Orthorhombic Cs2Li4BiSb from first principles

Cs2Li4BiSb was modelled from Cs2Li4AsSb (Pmm2) by replacing As by Bi.

Our DFT code relaxed the cell in HSE06, with our DFT code's soft PAW datasets, plane waves to 420 eV, Gaussian smearing of 0.02 eV. A copy was also relaxed with r2SCAN (our DFT code), the hybrid HSEsol+SOC (our DFT code) and PBEsol+D3(BJ)+SOC (our DFT code).

Computing times, on virtual CPUs of a shared AMD EPYC server
Method | k-points | One run
HSE06 (our DFT code) | 6×4×4 | 2.9 min on 2 CPUs
r2SCAN (our DFT code) | 6×4×4 | 90 s on 1 CPU
PBEsol+D3(BJ)+SOC (our DFT code) | 6×4×4 | 1.8 min on 1 CPU
r2SCAN+D4 (our DFT code) | 6×4×4 | 44 s on 1 CPU
HSEsol+SOC (our DFT code) | 4×3×3 | 2.6 min on 6 CPUs
One run is the wall time to compute the 8-atom cell from scratch, at fixed geometry with those k-points, plus any analysis of its bands, orbitals and charges, which differs between methods. Semilocal runs correct the energies, forces and stresses of HSEsol+SOC (our DFT code) for a coarse k-mesh, and a single run's time leaves them out.

HSEsol is HSE06's screened hybrid on PBEsol in place of PBE.

The crystal is orthorhombic (Pmm2). Its primitive cell in extended XYZ format, in Å:
8
Lattice="4.8473 0 0 0 7.595 0 0 0 7.0973" pbc="T T T"
Li 0 1.433 3.66
Li 0 6.162 3.66
Li 2.424 2.412 4.76
Li 2.424 5.183 4.76
Bi 2.424 0 3.198
Sb 0 3.797 5.159
Cs 0 0 7.014
Cs 2.424 3.797 1.352

Band gap (eV): HSE06 gives 1.10, r2SCAN gives 0.98, HSEsol+SOC gives 0.93, PBEsol+D3(BJ)+SOC gives 0.61
Formation energy (eV/atom): HSE06 gives −0.622, r2SCAN gives −0.666, PBEsol+D3(BJ)+SOC gives −0.566
Volume per atom (Å³): HSE06 gives 32.66, r2SCAN gives 32.90, HSEsol+SOC gives 31.51, PBEsol+D3(BJ)+SOC gives 29.19
Bulk modulus (GPa): HSEsol+SOC gives 16, PBEsol+D3(BJ)+SOC gives 19
Harmonic-mean electron mass (m_e): r2SCAN gives 0.220, HSEsol+SOC gives 0.195
Shear modulus (GPa): HSEsol+SOC gives 10, PBEsol+D3(BJ)+SOC gives 11
Debye temperature from elasticity (K): HSEsol+SOC gives 165, PBEsol+D3(BJ)+SOC gives 170

In HSE06 the gap is direct. r2SCAN-L in the program VASP has no result, as it failed a test of convergence.

At 0 K, HSE06 finds no imaginary vibration at the zone centre.